Relaxed structures: Ge3Si

In Ge3Si, one Si atom in 9 was replaced by Mn, In or Sb. All runs used one cell of 36 atoms, in which the atoms and the lattice relaxed.

Mn substituting for Si in Ge3Si (P3m1), 1 in 9, spin-polarized, relaxed in PBE (GPAW):
{"group": "R3m", "cell": {"a": 12.024, "c": 19.849}, "sites": [["Ge", "3a", 0, 0, 0.2558], ["Ge", "3a", 0, 0, 0.5874], ["Ge", "3a", 0, 0, 0.9218], ["Ge", "9b", 0.1092, 0.5546, 0.9654], ["Ge", "9b", 0.11, 0.555, 0.0909], ["Ge", "9b", 0.1104, 0.2209, 0.6333], ["Ge", "9b", 0.1106, 0.5553, 0.4257], ["Ge", "9b", 0.1108, 0.5554, 0.7587], ["Ge", "9b", 0.1108, 0.5554, 0.6323], ["Ge", "18c", 0.0003, 0.3344, 0.2548], ["Mn", "3a", 0, 0, 0.4646], ["Si", "3a", 0, 0, 0.1324], ["Si", "3a", 0, 0, 0.7987], ["Si", "18c", 0.0003, 0.3342, 0.1319]]}

In substituting for Si in Ge3Si (P3m1), 1 in 9, relaxed in PBE (GPAW):
{"group": "R3m", "cell": {"a": 12.078, "c": 19.905}, "sites": [["Ge", "3a", 0, 0, 0.2561], ["Ge", "3a", 0, 0, 0.5951], ["Ge", "3a", 0, 0, 0.9221], ["Ge", "9b", 0.0989, 0.5495, 0.0887], ["Ge", "9b", 0.1075, 0.5538, 0.964], ["Ge", "9b", 0.1092, 0.5546, 0.4269], ["Ge", "9b", 0.1103, 0.5551, 0.7587], ["Ge", "9b", 0.1105, 0.5553, 0.6321], ["Ge", "9b", 0.1107, 0.5554, 0.3016], ["Ge", "18c", 0.0005, 0.3353, 0.2543], ["In", "3a", 0, 0, 0.4648], ["Si", "3a", 0, 0, 0.1323], ["Si", "3a", 0, 0, 0.7987], ["Si", "18c", 0.0001, 0.3318, 0.7982]]}

Sb substituting for Si in Ge3Si (P3m1), 1 in 9, relaxed in PBE (GPAW):
{"group": "R3m", "cell": {"a": 12.141, "c": 19.937}, "sites": [["Ge", "3a", 0, 0, 0.2551], ["Ge", "3a", 0, 0, 0.5891], ["Ge", "3a", 0, 0, 0.9329], ["Ge", "9b", 0.0924, 0.5462, 0.4216], ["Ge", "9b", 0.1072, 0.5536, 0.6335], ["Ge", "9b", 0.1093, 0.5546, 0.2963], ["Ge", "9b", 0.1104, 0.5552, 0.7595], ["Ge", "9b", 0.111, 0.2219, 0.2985], ["Ge", "9b", 0.111, 0.2219, 0.4252], ["Ge", "18c", 0.001, 0.3342, 0.9215], ["Sb", "3a", 0, 0, 0.7988], ["Si", "3a", 0, 0, 0.1318], ["Si", "3a", 0, 0, 0.4654], ["Si", "18c", 0.0027, 0.3341, 0.1323]]}
